Relaxed structures: RhPt8Al2

Films of RhPt8Al2 with (001) faces were cut to different thicknesses. Each has the bulk's composition, and bare surfaces. Indices refer to the conventional cell of the ordered crystal (C2/m). The in-plane lattice was held at the bulk's, and all atoms relaxed.

The (001) surface of RhPt8Al2 (C2/m), 5.9 Å film, relaxed in r2SCAN:
11
Lattice="7.2521 0.0002 0 -1.0624 3.7789 0 0 0 18.4312" pbc="T T F"
Pt 2.322 0.653 6.671
Al 4.828 1.357 7.433
Pt 0.257 2.111 7.537
Pt 2.88 2.848 8.061
Pt 5.466 3.576 8.48
Rh 1.797 0.505 9.216
Pt 4.317 1.214 9.951
Pt -0.348 1.941 10.37
Pt 2.274 2.678 10.894
Al 4.956 3.432 10.999
Pt 1.272 0.358 11.76

The (001) surface of RhPt8Al2 (C2/m), 5.9 Å film, relaxed in PBEsol:
11
Lattice="7.2189 0 0 -1.0577 3.7619 0 0 0 18.4312" pbc="T T F"
Pt 2.324 0.654 6.684
Al 4.812 1.353 7.409
Pt 0.267 2.105 7.55
Pt 2.861 2.834 8.093
Pt 5.442 3.56 8.488
Rh 1.789 0.503 9.216
Pt 4.296 1.208 9.943
Pt -0.341 1.934 10.339
Pt 2.253 2.663 10.881
Al 4.926 3.415 11.022
Pt 1.253 0.352 11.748

The (001) surface of RhPt8Al2 (C2/m), 17.7 Å film, relaxed in r2SCAN:
33
Lattice="7.2521 0.0002 0 -1.0624 3.7789 0 0 0 30.2636" pbc="T T F"
Pt 2.274 0.639 6.642
Al 4.92 1.383 7.29
Pt 0.225 2.102 7.552
Pt 2.932 2.863 7.917
Pt 5.473 3.578 8.586
Rh 1.798 0.505 9.238
Pt 4.335 1.219 9.721
Pt -0.354 1.939 10.418
Pt 2.359 2.702 10.822
Al 4.883 3.412 11.185
Pt 1.258 0.354 11.923
Pt 4.084 1.148 12.43
Al 6.71 1.887 13.041
Pt 1.954 2.588 13.548
Pt 4.711 3.363 13.829
Pt 1.064 0.299 14.696
Rh 3.594 1.01 15.132
Pt 6.124 1.722 15.567
Pt 1.414 2.436 16.435
Pt 4.171 3.212 16.715
Al 0.478 0.134 17.222
Pt 3.104 0.873 17.834
Pt 5.929 1.667 18.34
Al 1.242 2.388 19.078
Pt 3.766 3.098 19.441
Pt 0.29 0.082 19.846
Pt 2.853 0.802 20.543
Rh 5.39 1.515 21.025
Pt 0.652 2.222 21.677
Pt 3.194 2.937 22.346
Pt 5.9 3.698 22.711
Al 2.268 0.638 22.973
Pt 4.914 1.382 23.621

The (001) surface of RhPt8Al2 (C2/m), 17.7 Å film, relaxed in PBEsol:
33
Lattice="7.2189 0 0 -1.0577 3.7619 0 0 0 30.2636" pbc="T T F"
Pt 2.301 0.647 6.686
Al 4.889 1.374 7.3
Pt 0.254 2.101 7.6
Pt 2.899 2.845 8.007
Pt 5.45 3.562 8.597
Rh 1.795 0.505 9.268
Pt 4.333 1.218 9.753
Pt -0.331 1.937 10.416
Pt 2.354 2.692 10.845
Al 4.875 3.4 11.209
Pt 1.267 0.356 11.933
Pt 4.067 1.143 12.445
Al 6.675 1.877 13.053
Pt 1.954 2.579 13.553
Pt 4.67 3.343 13.867
Pt 1.052 0.296 14.679
Rh 3.577 1.006 15.132
Pt 6.103 1.716 15.584
Pt 1.427 2.431 16.396
Pt 4.143 3.194 16.71
Al 0.48 0.135 17.211
Pt 3.088 0.868 17.819
Pt 5.888 1.655 18.331
Al 1.222 2.373 19.055
Pt 3.743 3.082 19.418
Pt 0.267 0.075 19.847
Pt 2.822 0.793 20.511
Rh 5.36 1.507 20.996
Pt 0.647 2.212 21.666
Pt 3.198 2.929 22.256
Pt 5.843 3.673 22.664
Al 2.266 0.637 22.964
Pt 4.853 1.365 23.577
